Relaxed structures: SnBr2

The crystal structure of SnBr2 was changed from Pnma to octahedral (1T) or P42/mnm. The composition was held, and the atoms and the lattice relaxed within each structure's symmetry.

SnBr2 (P-3m1), relaxed in LDA (CP2K):
{"group": "P-3m1", "cell": {"a": 4.242, "c": 6.059}, "sites": [["Br", "2d", "1/3", "2/3", 0.7748], ["Sn", "1b", 0, 0, 0.5]]}

SnBr2 (P42/mnm), relaxed in r2SCAN+rVV10 (VASP):
{"group": "P4_2/mnm", "cell": {"a": 7.014, "c": 4.374}, "sites": [["Br", "4f", 0.2027, 0.7973, 0.5], ["Sn", "2a", 0, 0, 0]]}

SnBr2 (P42/mnm), relaxed in rev-vdW-DF2 (VASP):
{"group": "P4_2/mnm", "cell": {"a": 7.037, "c": 4.419}, "sites": [["Br", "4f", 0.2021, 0.7979, 0.5], ["Sn", "2a", 0, 0, 0]]}

SnBr2 (P42/mnm), relaxed in LDA (CP2K):
{"group": "P4_2/mnm", "cell": {"a": 6.911, "c": 4.377}, "sites": [["Br", "4f", 0.2002, 0.7998, 0.5], ["Sn", "2a", 0, 0, 0]]}
